Relaxed structures: TiMoCN

In TiMoCN, one Ti atom in 8 (next to 6 N) was replaced by Zr, Nb or Sn. All runs used one cell of 32 atoms, in which the atoms and the lattice relaxed.

TiMoCN (P-3m1), relaxed in r2SCAN:
{"group": "P-3m1", "cell": {"a": 2.916, "c": 11.022}, "sites": [["C", "2d", "1/3", "2/3", 0.1288], ["Mo", "2c", 0, 0, 0.2504], ["N", "2d", "1/3", "2/3", 0.3766], ["Ti", "1a", 0, 0, 0], ["Ti", "1b", 0, 0, 0.5]]}

TiMoCN (P-3m1), relaxed in PBEsol:
{"group": "P-3m1", "cell": {"a": 2.891, "c": 10.997}, "sites": [["C", "2d", "1/3", "2/3", 0.871], ["Mo", "2c", 0, 0, 0.2509], ["N", "2d", "1/3", "2/3", 0.6245], ["Ti", "1a", 0, 0, 0], ["Ti", "1b", 0, 0, 0.5]]}

TiMoCN (P-3m1), relaxed in HSE06:
{"group": "P-3m1", "cell": {"a": 2.892, "c": 10.984}, "sites": [["C", "2d", "1/3", "2/3", 0.8707], ["Mo", "2c", 0, 0, 0.2506], ["N", "2d", "1/3", "2/3", 0.6245], ["Ti", "1a", 0, 0, 0], ["Ti", "1b", 0, 0, 0.5]]}

Zr substituting for Ti (next to 6 N) in TiMoCN (P-3m1), 1 in 8, relaxed in r2SCAN:
{"group": "P-3m1", "cell": {"a": 5.856, "c": 11.105}, "sites": [["C", "2d", "1/3", "2/3", 0.872], ["C", "6i", 0.1672, 0.3344, 0.1271], ["Mo", "2c", 0, 0, 0.2464], ["Mo", "6i", 0.0006, 0.5003, 0.2484], ["N", "2d", "1/3", "2/3", 0.6241], ["N", "6i", 0.1703, 0.3406, 0.3707], ["Ti", "1a", 0, 0, 0], ["Ti", "3e", 0, 0.5, 0], ["Ti", "3f", 0, 0.5, 0.5], ["Zr", "1b", 0, 0, 0.5]]}

Zr substituting for Ti (next to 6 N) in TiMoCN (P-3m1), 1 in 8, relaxed in PBEsol:
{"group": "P-3m1", "cell": {"a": 5.806, "c": 11.081}, "sites": [["C", "2d", "1/3", "2/3", 0.8719], ["C", "6i", 0.1671, 0.3342, 0.1274], ["Mo", "2c", 0, 0, 0.2472], ["Mo", "6i", 0.0004, 0.5002, 0.2489], ["N", "2d", "1/3", "2/3", 0.6256], ["N", "6i", 0.1703, 0.3406, 0.3699], ["Ti", "1a", 0, 0, 0], ["Ti", "3e", 0, 0.5, 0], ["Ti", "3f", 0, 0.5, 0.5], ["Zr", "1b", 0, 0, 0.5]]}

Zr substituting for Ti (next to 6 N) in TiMoCN (P-3m1), 1 in 8, relaxed in HSE06:
{"group": "P-3m1", "cell": {"a": 5.809, "c": 11.065}, "sites": [["C", "2d", "1/3", "2/3", 0.8714], ["C", "6i", 0.1673, 0.3346, 0.1276], ["Mo", "2c", 0, 0, 0.2468], ["Mo", "6i", 0.0007, 0.5003, 0.2486], ["N", "2d", "1/3", "2/3", 0.6249], ["N", "6i", 0.1702, 0.3405, 0.3696], ["Ti", "1a", 0, 0, 0], ["Ti", "3e", 0, 0.5, 0], ["Ti", "3f", 0, 0.5, 0.5], ["Zr", "1b", 0, 0, 0.5]]}

Nb substituting for Ti (next to 6 N) in TiMoCN (P-3m1), 1 in 8, relaxed in r2SCAN:
{"group": "P-3m1", "cell": {"a": 5.834, "c": 11.09}, "sites": [["C", "2d", "1/3", "2/3", 0.8717], ["C", "6i", 0.167, 0.3341, 0.1277], ["Mo", "2c", 0, 0, 0.2476], ["Mo", "6i", 0.0003, 0.5001, 0.7508], ["N", "2d", "1/3", "2/3", 0.6237], ["N", "6i", 0.1685, 0.337, 0.373], ["Nb", "1b", 0, 0, 0.5], ["Ti", "1a", 0, 0, 0], ["Ti", "3e", 0, 0.5, 0], ["Ti", "3f", 0, 0.5, 0.5]]}

Nb substituting for Ti (next to 6 N) in TiMoCN (P-3m1), 1 in 8, relaxed in PBEsol:
{"group": "P-3m1", "cell": {"a": 5.785, "c": 11.064}, "sites": [["C", "2d", "1/3", "2/3", 0.8716], ["C", "6i", 0.167, 0.3339, 0.128], ["Mo", "2c", 0, 0, 0.2482], ["Mo", "6i", 0.0003, 0.5002, 0.7503], ["N", "2d", "1/3", "2/3", 0.6251], ["N", "6i", 0.1682, 0.3365, 0.3723], ["Nb", "1b", 0, 0, 0.5], ["Ti", "1a", 0, 0, 0], ["Ti", "3e", 0, 0.5, 0], ["Ti", "3f", 0, 0.5, 0.5]]}

Nb substituting for Ti (next to 6 N) in TiMoCN (P-3m1), 1 in 8, relaxed in HSE06:
{"group": "P-3m1", "cell": {"a": 5.785, "c": 11.055}, "sites": [["C", "2d", "1/3", "2/3", 0.8714], ["C", "6i", 0.167, 0.3341, 0.1281], ["Mo", "2c", 0, 0, 0.2479], ["Mo", "6i", 0.0003, 0.5002, 0.7507], ["N", "2d", "1/3", "2/3", 0.6251], ["N", "6i", 0.1685, 0.337, 0.3715], ["Nb", "1b", 0, 0, 0.5], ["Ti", "1a", 0, 0, 0], ["Ti", "3e", 0, 0.5, 0], ["Ti", "3f", 0, 0.5, 0.5]]}

Sn substituting for Ti (next to 6 N) in TiMoCN (P-3m1), 1 in 8, relaxed in r2SCAN:
{"group": "P-3m1", "cell": {"a": 5.857, "c": 11.186}, "sites": [["C", "2d", "1/3", "2/3", 0.8728], ["C", "6i", 0.1676, 0.3352, 0.1252], ["Mo", "2c", 0, 0, 0.2431], ["Mo", "6i", 0.0009, 0.5004, 0.2463], ["N", "2d", "1/3", "2/3", 0.6221], ["N", "6i", 0.1724, 0.3448, 0.3632], ["Sn", "1b", 0, 0, 0.5], ["Ti", "1a", 0, 0, 0], ["Ti", "3e", 0, 0.5, 0], ["Ti", "3f", 0, 0.5, 0.5]]}

Sn substituting for Ti (next to 6 N) in TiMoCN (P-3m1), 1 in 8, relaxed in PBEsol:
{"group": "P-3m1", "cell": {"a": 5.81, "c": 11.162}, "sites": [["C", "2d", "1/3", "2/3", 0.8733], ["C", "6i", 0.1675, 0.3351, 0.1255], ["Mo", "2c", 0, 0, 0.244], ["Mo", "6i", 0.0004, 0.5002, 0.2466], ["N", "2d", "1/3", "2/3", 0.6236], ["N", "6i", 0.1731, 0.3462, 0.3623], ["Sn", "1b", 0, 0, 0.5], ["Ti", "1a", 0, 0, 0], ["Ti", "3e", 0, 0.5, 0], ["Ti", "3f", 0, 0.5, 0.5]]}

Sn substituting for Ti (next to 6 N) in TiMoCN (P-3m1), 1 in 8, relaxed in HSE06:
{"group": "P-3m1", "cell": {"a": 5.813, "c": 11.145}, "sites": [["C", "2d", "1/3", "2/3", 0.8726], ["C", "6i", 0.1682, 0.3364, 0.1246], ["Mo", "2c", 0, 0, 0.2425], ["Mo", "6i", 0.001, 0.5005, 0.2459], ["N", "2d", "1/3", "2/3", 0.6234], ["N", "6i", 0.1723, 0.3446, 0.3611], ["Sn", "1b", 0, 0, 0.5], ["Ti", "1a", 0, 0, 0], ["Ti", "3e", 0, 0.5, 0], ["Ti", "3f", 0, 0.5, 0.5]]}
